Relaxed structures: UIrSn

The amount of Fe in UIrSn was varied, by putting it in place of one Ir atom (next to 6 Sn and 3 U) in cells of 27 and 18 atoms. In each cell the atoms and the lattice relaxed.

UIrSn (P-62m), spin-polarized, relaxed in PBEsol:
{"group": "P-62m", "cell": {"a": 7.258, "c": 4.025}, "sites": [["Ir", "1a", 0, 0, 0], ["Ir", "2d", "1/3", "2/3", 0.5], ["Sn", "3g", 0, 0.2534, 0.5], ["U", "3f", 0, 0.5842, 0]]}

UIrSn (P-62m), spin-polarized, relaxed in r2SCAN:
{"group": "P-62m", "cell": {"a": 7.388, "c": 4.074}, "sites": [["Ir", "1a", 0, 0, 0], ["Ir", "2d", "1/3", "2/3", 0.5], ["Sn", "3g", 0, 0.2493, 0.5], ["U", "3f", 0, 0.5761, 0]]}

Fe substituting for Ir (next to 6 Sn and 3 U) in UIrSn (P-62m), 11.1% Fe, spin-polarized, relaxed in PBEsol:
{"group": "R3m", "cell": {"a": 12.537, "c": 12.004}, "sites": [["Fe", "3a", 0, 0, 0.0002], ["Ir", "3a", 0, 0, 0.333], ["Ir", "3a", 0, 0, 0.6666], ["Ir", "18c", 0.0001, 0.3326, 0.8333], ["Sn", "9b", 0.1657, 0.0829, 0.8382], ["Sn", "9b", 0.1661, 0.083, 0.1627], ["Sn", "9b", 0.1695, 0.0847, 0.4989], ["U", "9b", 0.0546, 0.5273, 0.0007], ["U", "9b", 0.0575, 0.5288, 0.3342], ["U", "9b", 0.0594, 0.5297, 0.6653]]}

Fe substituting for Ir (next to 6 Sn and 3 U) in UIrSn (P-62m), 16.7% Fe, spin-polarized, relaxed in PBEsol:
{"group": "P-62m", "cell": {"a": 7.226, "c": 7.981}, "sites": [["Fe", "1a", 0, 0, 0], ["Ir", "1b", 0, 0, 0.5], ["Ir", "4h", "1/3", "2/3", 0.2509], ["Sn", "6i", 0, 0.2493, 0.2435], ["U", "3f", 0, 0.5908, 0], ["U", "3g", 0, 0.5824, 0.5]]}
